Relaxed structures: MgZnO2

In MgZnO2, every Zn atom was replaced by Co, Cu or Ge. Each began in the structure of MgZnO2, and the atoms and the lattice relaxed within its symmetry.

MgCoO2 (P3m1), spin-polarized, relaxed in PBEsol (VASP):
{"group": "P3m1", "cell": {"a": 3.228, "c": 15.299}, "sites": [["Co", "1a", 0, 0, 0.498], ["Co", "1a", 0, 0, 0.8323], ["Co", "1b", "1/3", "2/3", 0.3376], ["Mg", "1a", 0, 0, 0.166], ["Mg", "1b", "1/3", "2/3", 0.6629], ["Mg", "1b", "1/3", "2/3", 0.9965], ["O", "1a", 0, 0, 0.296], ["O", "1a", 0, 0, 0.6274], ["O", "1a", 0, 0, 0.9602], ["O", "1b", "1/3", "2/3", 0.1261], ["O", "1b", "1/3", "2/3", 0.464], ["O", "1b", "1/3", "2/3", 0.7937]]}

MgCuO2 (P3m1), unstable to distortion according to a learned potential, relaxed in PBEsol (VASP):
{"group": "P3m1", "cell": {"a": 3.498, "c": 12.306}, "sites": [["Cu", "1a", 0, 0, 0.4808], ["Cu", "1a", 0, 0, 0.8116], ["Cu", "1b", "1/3", "2/3", 0.3145], ["Mg", "1a", 0, 0, 0.1515], ["Mg", "1b", "1/3", "2/3", 0.6459], ["Mg", "1b", "1/3", "2/3", 0.9754], ["O", "1a", 0, 0, 0.3189], ["O", "1a", 0, 0, 0.6434], ["O", "1a", 0, 0, 0.9812], ["O", "1b", "1/3", "2/3", 0.1483], ["O", "1b", "1/3", "2/3", 0.4795], ["O", "1b", "1/3", "2/3", 0.8096]]}

MgGeO2 (P3m1), unstable to distortion according to a learned potential, relaxed in PBEsol (VASP):
{"group": "P3m1", "cell": {"a": 3.279, "c": 18.265}, "sites": [["Ge", "1a", 0, 0, 0.5065], ["Ge", "1a", 0, 0, 0.8409], ["Ge", "1b", "1/3", "2/3", 0.3055], ["Mg", "1a", 0, 0, 0.1398], ["Mg", "1b", "1/3", "2/3", 0.0118], ["Mg", "1b", "1/3", "2/3", 0.6762], ["O", "1a", 0, 0, 0.2562], ["O", "1a", 0, 0, 0.6576], ["O", "1a", 0, 0, 0.9943], ["O", "1b", "1/3", "2/3", 0.1243], ["O", "1b", "1/3", "2/3", 0.4562], ["O", "1b", "1/3", "2/3", 0.7914]]}
